Relaxed structures: GeO2

In GeO2, every Ge atom was replaced by Si, Ti or Sn. Each began in the structure of GeO2, and the atoms and the lattice relaxed within its symmetry.

GeO2 (P42/mnm), relaxed in PBE (CP2K):
{"group": "P4_2/mnm", "cell": {"a": 4.509, "c": 2.926}, "sites": [["Ge", "2a", 0, 0, 0], ["O", "4f", 0.1922, 0.8078, 0.5]]}

SnO2 (P42/mnm), relaxed in PBE (CP2K):
{"group": "P4_2/mnm", "cell": {"a": 4.843, "c": 3.282}, "sites": [["O", "4f", 0.1926, 0.8074, 0.5], ["Sn", "2a", 0, 0, 0]]}

TiO2 (P42/mnm), held on the lattice of GeO2, relaxed in PBE (CP2K):
{"group": "P4_2/mnm", "cell": {"a": 4.51, "c": 2.925}, "sites": [["O", "4f", 0.197, 0.803, 0.5], ["Ti", "2a", 0, 0, 0]]}
